Hexagonal Er2Ni12P7 from first principles

The starting structure is Materials Project mp-540772.

Method
VASP relaxed the atoms and the lattice in PBE, with PBE PAW potentials (P, Ni_pv, Er_3), a 520 eV cutoff, Gaussian smearing of 0.1 eV and 4×4×7 k-points along the computed cell's own vectors. The spins are collinear and spin–orbit coupling is left out, so no moment has an orbital part. An atom's moment is the part within a sphere round it, so the atoms' moments needn't add up to the cell's.

Computing times, on virtual CPUs of a shared Intel Xeon server
Method | k-points | Work | Runs | Total CPU time
PBE (VASP) | 4×4×7 | 1 cell of 21 atoms, relaxed | 4 | 4.4 h
A total includes any relaxation, mostly from another method's geometry, and further runs for band edges, spin states, other properties or references, whose cells and meshes can differ.

The 4f electrons of Er are frozen in the core, as in Er³⁺, so no computed moment includes theirs. By Hund's rules the free ion has 9 μB, from spin and orbit together, and a crystal's field can lower that. The PBE formation energy is against the pure elements, each relaxed by the same method, and has no fitted corrections. In a test on known compounds, such values lay typically 0.05 eV per atom from measured enthalpies, and over 0.18 in one case of ten. It doesn't show whether the crystal is stable against other compounds.

Results
Net spin moment of the 21-atom cell, without the 4f electrons of Er: PBE gives 0.00 μB
Formation energy: PBE gives −0.782 eV/atom
Volume: PBE gives 12.29 Å³ per atom

In PBE the state given has no atom with a moment of 0.1 μB or more, and no gap or one of under 0.1 eV. Its spins started with sizes of 1.5 μB on Ni. The crystal was first relaxed from a start with parallel spins, and two other patterns of signs were then tried at that geometry. Both ended with much the same moments as the first. An order that wasn't tried may lie lower. The relaxation kept the symmetry of the atoms and their starting spins. Any distortions of under 0.02 Å were then averaged out.

Structure
The crystal is hexagonal, P-6 (No. 174), with a = 9.012 Å, c = 3.670 Å. These and the sites are of the conventional cell, and the computed one has 21 atoms.

Element | Site | Position | Spin moment in PBE, without the 4f electrons of Er (μB)
P | 3k | 0.0744, 0.6273, 1/2 | 0.00
P | 3j | 0.2607, 0.0387, 0 | 0.00
P | 1f | 2/3, 1/3, 1/2 | 0.00
Ni | 3k | 0.1015, 0.3948, 1/2 | 0.00
Ni | 3k | 0.3915, 0.2105, 1/2 | 0.00
Ni | 3j | 0.2353, 0.2835, 0 | 0.00
Ni | 3j | 0.5449, 0.1171, 0 | 0.00
Er | 1b | 0, 0, 1/2 | 0.00
Er | 1c | 1/3, 2/3, 0 | 0.00